Crystal record: MgCdZnTe3 (R3m)

This crystal was built from MgCdZnS3 (R3m; itself made from ZnS by substitution) by replacing S by Te.

Method
The geometry is from r2SCAN (our DFT code, 500 eV cutoff) under symmetry constraints. Single-point runs followed with the hybrid HSE06 (our DFT code).

Computing times, on virtual CPUs of a shared AMD EPYC server
Method | k-points | One run
r2SCAN (our DFT code) | 6×6×6 | 75 s on 1 CPU
TPSS (VASP) | 6×6×6 | not given
LMBJ (VASP) | 6×6×6 | not given
HSE06 (our DFT code) | 3×3×3 | 52 s on 1 CPU
HISS (our DFT code) | 3×3×3 | 68 s on 1 CPU
One run is the wall time to compute the 6-atom cell from scratch, at fixed geometry with those k-points, plus any analysis of its bands, orbitals and charges, which differs between methods.

Spin-orbit coupling is left out of the properties listed below, though the crystal holds Te. For the thermal conductivity, force constants were fitted to randomly displaced supercells, with k-meshes of their own, for the phonons' Boltzmann equation with three-phonon, four-phonon and isotope scattering. The crystal is perfect, ordered and at its 0 K volume, and conduction and scattering by electrons are left out. With r2SCAN or PBEsol, half of about 90 measured crystals came within a fifth and nine in ten within a factor of 2, not counting the softest and most anharmonic, for which no value is given. A random alloy can conduct several times less than an ordered one, and tens of times less if its masses differ widely. A learned potential lacks long-range dipole forces, and is typically 10 to 25% from DFT.

Structure
data_MgCdZnTe3
_symmetry_space_group_name_H-M 'R3m'
_symmetry_Int_Tables_number 160
_cell_length_a 4.497
_cell_length_b 4.497
_cell_length_c 33.413
_cell_angle_alpha 90
_cell_angle_beta 90
_cell_angle_gamma 120
loop_
_atom_site_label
_atom_site_fract_x
_atom_site_fract_y
_atom_site_fract_z
Mg1 0 0 0.5576
Te1 0 0 0.92
Te2 0 0 0.4739
Te3 0 0 0.6905
Zn1 0 0 0.9996
Cd1 0 0 0.7751

Stability
At 0 K, r2SCAN finds no imaginary vibration at the zone centre.

Properties
Method | Band gap (eV) | Formation energy (eV/atom) | Volume per atom (Å³) | Mean lattice thermal conductivity at 300 K (W/(m K))
r2SCAN | 1.53 | −0.709 | 32.51 | 5.34
HSE06 | 1.96 | n/a | n/a | n/a

In r2SCAN the gap is direct; the valence edge is mainly Te p; the conduction edge is mainly Zn s and Te s. Local-orbital PBEsol in the program SIESTA disagrees on the formation energy, giving −0.424 eV/atom. LDA in the program Quantum ESPRESSO disagrees on the band gap, giving 0.82 eV.